Tetragonal TaW6Ru from first principles

TaW6Ru was modelled from TaW6Mo (P4/mmm) by replacing Mo by Ru.

Structure relaxed by r2SCAN in our DFT code. Also run on that structure: optB88-vdW+SOC (VASP). Relaxed separately: the hybrid HSE06 (our DFT code) and PBEsol (our DFT code).

Computing times, on virtual CPUs of a shared AMD EPYC server
Method | k-points | One run
r2SCAN (our DFT code) | 8×8×6 | 43 s on 1 CPU
r2SCAN (VASP) | 8×8×6 | not given
PBEsol (our DFT code) | 8×8×6 | 31 s on 1 CPU
optB88-vdW+SOC (VASP) | 8×8×6 | not given
v2-sregTM (VASP) | 8×8×6 | not given
r2SCAN+rVV10 (our DFT code) | 8×8×6 | 33 s on 1 CPU
HSE12s (our DFT code) | 7×7×5 | 71 s on 4 CPUs
HSE06 (our DFT code) | 7×7×5 | 44 s on 6 CPUs
One run is the wall time to compute the 8-atom cell from scratch, at fixed geometry with those k-points, plus any analysis of its bands, orbitals and charges, which differs between methods.

HSE06 tends to make a metal's bands too wide and its moments too large, so a GGA is often nearer to measurement. The density of states is a broadened average over interpolated bands, and can be 20% or more from the value at the Fermi level itself.

data_TaW6Ru
_symmetry_space_group_name_H-M 'P4/mmm'
_symmetry_Int_Tables_number 123
_cell_length_a 4.479
_cell_length_b 4.479
_cell_length_c 6.329
_cell_angle_alpha 90
_cell_angle_beta 90
_cell_angle_gamma 90
loop_
_atom_site_label
_atom_site_fract_x
_atom_site_fract_y
_atom_site_fract_z
Ru1 0.5 0.5 0.5
Ta1 0 0 0
W1 0 0 0.5
W2 0.5 0.5 0
W3 0 0.5 0.2514

Property | Method and value
Formation energy (eV/atom) | r2SCAN gives 0.044, HSE06 gives 0.048, PBEsol gives 0.043
Volume per atom (Å³) | r2SCAN gives 15.87, HSE06 gives 15.76, PBEsol gives 15.64
Bulk modulus (GPa) | PBEsol gives 306
Density of states at E_F (states/eV per atom) | r2SCAN gives 0.66, HSE06 gives 0.52, PBEsol gives 0.70, optB88-vdW+SOC gives 0.73
Shear modulus (GPa) | PBEsol gives 129
Debye temperature from elasticity (K) | PBEsol gives 353
Highest phonon at Γ (cm⁻¹) | HSE06 gives 225, PBEsol gives 221

It has no band gap in r2SCAN, and the states at the Fermi level are mainly W d and Ru d. It has none in HSE12s or HSE06 either. The machine-learned potential SevenNet-0 disagrees on the shear modulus, giving 30 GPa.

At 0 K, PBEsol finds no imaginary vibration at the zone centre. In r2SCAN it is unstable against its elements.